Relaxed structures: Cd2SeTe

In Cd2SeTe, a fraction x of the Te atoms was replaced by S. Every composition used one cell of 12 atoms with 3 of these sites, and the atoms and the lattice relaxed.

Cd2SeTe (Cm), relaxed in PBEsol (VASP):
{"group": "Cm", "cell": {"a": 7.707, "b": 4.449, "c": 7.709, "beta": 109.49}, "sites": [["Cd", "2a", 0.0052, 0, 0.0156], ["Cd", "2a", 0.495, 0, 0.485], ["Se", "2a", 0.126, 0, 0.3779], ["Te", "2a", 0.1238, 0.5, 0.8716]]}

Cd2SeS (Cm), relaxed in PBEsol (VASP):
{"group": "Cm", "cell": {"a": 7.296, "b": 4.212, "c": 7.31, "beta": 109.45}, "sites": [["Cd", "2a", 0.0035, 0, 0.0105], ["Cd", "2a", 0.4963, 0, 0.4889], ["S", "2a", 0.3742, 0, 0.1227], ["Se", "2a", 0.376, 0.5, 0.6279]]}
